Trigonal SnMoSe4 from first principles

SnMoSe4 was built from WMoSe4 (P-3m1; itself made from MoSe2 by substitution) by replacing W by Sn.

Structure relaxed by PBE+D3(BJ) in the program VASP.

Computing times, on virtual CPUs of a shared server
Method | k-points | One run
PBE+D3(BJ) (VASP) | 12×12×2 | 3.1 min on 6 CPUs
One run is the wall time to compute the 12-atom cell from scratch, at fixed geometry with those k-points, plus any analysis of its bands, orbitals and charges, which differs between methods.

The density of states is a broadened average over interpolated bands, and can be 20% or more from the value at the Fermi level itself.

data_SnMoSe4
_symmetry_space_group_name_H-M 'P-3m1'
_symmetry_Int_Tables_number 164
_cell_length_a 3.51
_cell_length_b 3.51
_cell_length_c 24.804
_cell_angle_alpha 90
_cell_angle_beta 90
_cell_angle_gamma 120
loop_
_atom_site_label
_atom_site_fract_x
_atom_site_fract_y
_atom_site_fract_z
Se1 0.3333 0.6667 0.1892
Se2 0.3333 0.6667 0.0601
Se3 0.6667 0.3333 0.3052
Se4 0.6667 0.3333 0.4506
Mo1 0.6667 0.3333 0.1246
Sn1 0.3333 0.6667 0.377

Method | Formation energy (eV/atom) | Volume per atom (Å³) | Density of states within 0.4 eV of E_F (states/eV per atom)
PBE+D3(BJ) | −0.295 | 22.05 | 0.28

It has no band gap in PBE+D3(BJ), and the states at the Fermi level are mainly Se p.